Relaxed structures: Sn2Ge7Si3

One point defect at a time was put into Sn2Ge7Si3: Ge vacancy (site 3 of 7); Sn vacancy (next to 4 Ge). The perfect cell has 36 atoms. Its lattice was held, and the atoms relaxed.

A neutral Ge vacancy (site 3 of 7) in Sn2Ge7Si3 (P3m1), 36-atom cell, spin-polarized, relaxed in PBE (GPAW):
{"group": "P31m", "cell": {"a": 7.124, "c": 20.378}, "sites": [["Ge", "1a", 0, 0, 0.3184], ["Ge", "1a", 0, 0, 0.5585], ["Ge", "1a", 0, 0, 0.9847], ["Ge", "2b", "1/3", "2/3", 0.3245], ["Ge", "2b", "1/3", "2/3", 0.5226], ["Ge", "2b", "1/3", "2/3", 0.6451], ["Ge", "2b", "1/3", "2/3", 0.9807], ["Ge", "3c", 0, 0.6735, 0.792], ["Ge", "3c", 0, 0.6736, 0.3646], ["Ge", "3c", 0, 0.6829, 0.4897], ["Si", "3c", 0, 0.6633, 0.139], ["Si", "3c", 0, 0.664, 0.0211], ["Si", "3c", 0, 0.6828, 0.6721], ["Sn", "1a", 0, 0, 0.186], ["Sn", "1a", 0, 0, 0.8522], ["Sn", "2b", "1/3", "2/3", 0.1905], ["Sn", "2b", "1/3", "2/3", 0.8461]]}

A neutral Sn vacancy (next to 4 Ge) in Sn2Ge7Si3 (P3m1), 36-atom cell, spin-polarized, relaxed in PBE (GPAW):
{"group": "P31m", "cell": {"a": 7.124, "c": 20.378}, "sites": [["Ge", "1a", 0, 0, 0.3191], ["Ge", "1a", 0, 0, 0.5204], ["Ge", "1a", 0, 0, 0.6436], ["Ge", "1a", 0, 0, 0.9807], ["Ge", "2b", "1/3", "2/3", 0.3172], ["Ge", "2b", "1/3", "2/3", 0.5272], ["Ge", "2b", "1/3", "2/3", 0.6532], ["Ge", "2b", "1/3", "2/3", 0.9787], ["Ge", "3c", 0, 0.6634, 0.4837], ["Ge", "3c", 0, 0.6648, 0.3591], ["Ge", "3c", 0, 0.7519, 0.8098], ["Si", "3c", 0, 0.6649, 0.0176], ["Si", "3c", 0, 0.6691, 0.1354], ["Si", "3c", 0, 0.6766, 0.6895], ["Sn", "1a", 0, 0, 0.1862], ["Sn", "2b", "1/3", "2/3", 0.1839], ["Sn", "2b", "1/3", "2/3", 0.8452]]}
